Relaxed structures: PtZnSeTe

A uniaxial stress strained PtZnSeTe along [110]. Positive strain is tensile. Indices refer to the conventional cell of the ordered crystal (P4/mmm). The atoms and the rest of the lattice relaxed, so that the only stress is the imposed one.

PtZnSeTe (P4/mmm), -2.4% uniaxial strain along [110], relaxed in r2SCAN:
{"group": "Cmmm", "cell": {"a": 5.335, "b": 5.506, "c": 5.463}, "sites": [["Pt", "2c", 0, 0.5, 0.5], ["Se", "2b", 0, 0.5, 0], ["Te", "2d", 0, 0, 0.5], ["Zn", "2a", 0, 0, 0]]}

PtZnSeTe (P4/mmm), -2.4% uniaxial strain along [110], relaxed in PBEsol:
{"group": "Cmmm", "cell": {"a": 5.293, "b": 5.46, "c": 5.407}, "sites": [["Pt", "2c", 0, 0.5, 0.5], ["Se", "2b", 0, 0.5, 0], ["Te", "2d", 0, 0, 0.5], ["Zn", "2a", 0, 0, 0]]}

PtZnSeTe (P4/mmm), -1.2% uniaxial strain along [110], relaxed in r2SCAN:
{"group": "Cmmm", "cell": {"a": 5.4, "b": 5.485, "c": 5.454}, "sites": [["Pt", "2c", 0, 0.5, 0.5], ["Se", "2b", 0, 0.5, 0], ["Te", "2d", 0, 0, 0.5], ["Zn", "2a", 0, 0, 0]]}

PtZnSeTe (P4/mmm), -1.2% uniaxial strain along [110], relaxed in PBEsol:
{"group": "Cmmm", "cell": {"a": 5.358, "b": 5.442, "c": 5.398}, "sites": [["Pt", "2c", 0, 0.5, 0.5], ["Se", "2b", 0, 0.5, 0], ["Te", "2d", 0, 0, 0.5], ["Zn", "2a", 0, 0, 0]]}

PtZnSeTe (P4/mmm), +1.2% uniaxial strain along [110], relaxed in r2SCAN:
{"group": "Cmmm", "cell": {"a": 5.448, "b": 5.531, "c": 5.437}, "sites": [["Pt", "2c", 0, 0.5, 0.5], ["Se", "2b", 0, 0.5, 0], ["Te", "2d", 0, 0, 0.5], ["Zn", "2a", 0, 0, 0]]}

PtZnSeTe (P4/mmm), +1.2% uniaxial strain along [110], relaxed in PBEsol:
{"group": "Cmmm", "cell": {"a": 5.406, "b": 5.488, "c": 5.381}, "sites": [["Pt", "2c", 0, 0.5, 0.5], ["Se", "2b", 0, 0.5, 0], ["Te", "2d", 0, 0, 0.5], ["Zn", "2a", 0, 0, 0]]}

PtZnSeTe (P4/mmm), +2.4% uniaxial strain along [110], relaxed in r2SCAN:
{"group": "Cmmm", "cell": {"a": 5.431, "b": 5.597, "c": 5.428}, "sites": [["Pt", "2c", 0, 0.5, 0.5], ["Se", "2b", 0, 0.5, 0], ["Te", "2d", 0, 0, 0.5], ["Zn", "2a", 0, 0, 0]]}

PtZnSeTe (P4/mmm), +2.4% uniaxial strain along [110], relaxed in PBEsol:
{"group": "Cmmm", "cell": {"a": 5.391, "b": 5.553, "c": 5.373}, "sites": [["Pt", "2c", 0, 0.5, 0.5], ["Se", "2b", 0, 0.5, 0], ["Te", "2d", 0, 0, 0.5], ["Zn", "2a", 0, 0, 0]]}

PtZnSeTe (P4/mmm), +2.4% uniaxial strain along [110], other dimensions held, relaxed in r2SCAN:
{"group": "Cmmm", "cell": {"a": 5.466, "b": 5.597, "c": 5.446}, "sites": [["Pt", "2c", 0, 0.5, 0.5], ["Se", "2b", 0, 0.5, 0], ["Te", "2d", 0, 0, 0.5], ["Zn", "2a", 0, 0, 0]]}

PtZnSeTe (P4/mmm), +2.4% uniaxial strain along [110], other dimensions held, relaxed in PBEsol:
{"group": "Cmmm", "cell": {"a": 5.423, "b": 5.553, "c": 5.39}, "sites": [["Pt", "2c", 0, 0.5, 0.5], ["Se", "2b", 0, 0.5, 0], ["Te", "2d", 0, 0, 0.5], ["Zn", "2a", 0, 0, 0]]}
